Relaxed structures: TiB2

Hydrostatic pressure was applied to TiB2. The atoms and the lattice relaxed at each pressure.

TiB2 (P6/mmm), at 4 GPa, relaxed in PBEsol (Quantum ESPRESSO):
{"group": "P6/mmm", "cell": {"a": 3.005, "c": 3.166}, "sites": [["B", "2d", "1/3", "2/3", 0.5], ["Ti", "1a", 0, 0, 0]]}

TiB2 (P6/mmm), at 4 GPa, relaxed in PBE (VASP):
{"group": "P6/mmm", "cell": {"a": 3.019, "c": 3.204}, "sites": [["B", "2d", "1/3", "2/3", 0.5], ["Ti", "1a", 0, 0, 0]]}

TiB2 (P6/mmm), at 8 GPa, relaxed in PBEsol (Quantum ESPRESSO):
{"group": "P6/mmm", "cell": {"a": 2.993, "c": 3.147}, "sites": [["B", "2d", "1/3", "2/3", 0.5], ["Ti", "1a", 0, 0, 0]]}

TiB2 (P6/mmm), at 8 GPa, relaxed in PBE (VASP):
{"group": "P6/mmm", "cell": {"a": 3.006, "c": 3.184}, "sites": [["B", "2d", "1/3", "2/3", 0.5], ["Ti", "1a", 0, 0, 0]]}

TiB2 (P6/mmm), at 12 GPa, relaxed in PBEsol (Quantum ESPRESSO):
{"group": "P6/mmm", "cell": {"a": 2.981, "c": 3.13}, "sites": [["B", "2d", "1/3", "2/3", 0.5], ["Ti", "1a", 0, 0, 0]]}

TiB2 (P6/mmm), at 12 GPa, relaxed in PBE (VASP):
{"group": "P6/mmm", "cell": {"a": 2.994, "c": 3.165}, "sites": [["B", "2d", "1/3", "2/3", 0.5], ["Ti", "1a", 0, 0, 0]]}

TiB2 (P6/mmm), at 16 GPa, relaxed in PBEsol (Quantum ESPRESSO):
{"group": "P6/mmm", "cell": {"a": 2.97, "c": 3.113}, "sites": [["B", "2d", "1/3", "2/3", 0.5], ["Ti", "1a", 0, 0, 0]]}

TiB2 (P6/mmm), at 16 GPa, relaxed in PBE (VASP):
{"group": "P6/mmm", "cell": {"a": 2.983, "c": 3.148}, "sites": [["B", "2d", "1/3", "2/3", 0.5], ["Ti", "1a", 0, 0, 0]]}
